Crystal record: MnGe2SeTe2 (I4/mmm)

MnGe2SeTe2 was built from SnGe2SeTe2 (I4/mmm; itself made from GeTe by substitution) by replacing Sn by Mn.

Our DFT code relaxed the cell in r2SCAN, with our DFT code's soft PAW datasets, plane waves to 500 eV, Gaussian smearing of 0.1 eV. A copy was also relaxed with PBEsol (our DFT code) and the machine-learned potential PET-OMat-S.

Computing times, on virtual CPUs of a shared AMD EPYC server
Method | k-points | One run
r2SCAN (our DFT code) | 9×9×9 | 82 s on 2 CPUs
r2SCAN (VASP) | 9×9×9 | not given
PBEsol (our DFT code) | 9×9×9 | 66 s on 1 CPU
r2SCAN+rVV10 (our DFT code) | 9×9×9 | 72 s on 1 CPU
HSE06 (our DFT code) | 5×5×5 | 62 s on 4 CPUs
PET-OMat-S | n/a | under 1 s on 1 CPU
PBEsol+DMFT (w2dynamics) | 8×8×8 | not given
One run is the wall time to compute the 6-atom cell from scratch, at fixed geometry with those k-points, plus any analysis of its bands, orbitals and charges, which differs between methods. DMFT's k-points and times are for primitive cells, which can have fewer atoms, and one run covers its bands and all the iterations of its loop.

A machine-learned potential finds that this structure, once disturbed, distorts and gains at least 32 meV per atom. The formation energy's elemental references include antiferromagnetic fcc Mn. Bulk MnGe2SeTe2 was computed with parallel spins. At its relaxed geometry under PBEsol, the lower of two antiparallel starts ends about 80 meV per magnetic atom lower, so the moment, gap and stability given are not the ground state's.

The crystal is tetragonal (I4/mmm). Its primitive cell in extended XYZ format, in Å:
6
Lattice="0 -4.1422 0 -4.1422 0 0 2.0711 -2.0711 -8.6434" pbc="T T T"
Ge 0 -4.142 -5.913
Ge -2.071 -2.071 -2.73
Se -2.071 -2.071 0
Mn 0 0 0
Te 0 -4.142 -2.827
Te -2.071 -2.071 -5.816

Mn has 4 Se at 2.93 and 2 Te at 2.83 Å; Ge has 1 Se at 2.73 and 5 Te at 2.93 to 3.09 Å.

Property | r2SCAN | PBEsol | PET-OMat-S
Formation energy (eV/atom) | −0.226 | −0.073 | −0.113
Spin moment per atom (μB) | 0.83 | 0.83 | n/a
Volume per atom (Å³) | 24.72 | 23.63 | 25.01
Bulk modulus (GPa) | n/a | 57 | n/a
Shear modulus (GPa) | n/a | 39 | n/a
Debye temperature from elasticity (K) | n/a | 286 | n/a

It has no band gap in r2SCAN. Dynamical mean-field theory (PBEsol+DMFT in w2dynamics; U = 6 eV and J = 0.76 eV on Mn d; a static U of 3 eV on Se p and 2 eV on Te p) describes the paramagnet at 600 K. Such results depend on U and J, and a gap is typically 0.6 eV off. The paramagnet is an insulator, whose states are 4% Mn d just below the gap and 1% just above. It has a gap of about 0.5 eV and unscreened d moments of up to 4.8 μB.

At 0 K, PBEsol finds it unstable in this magnetic order.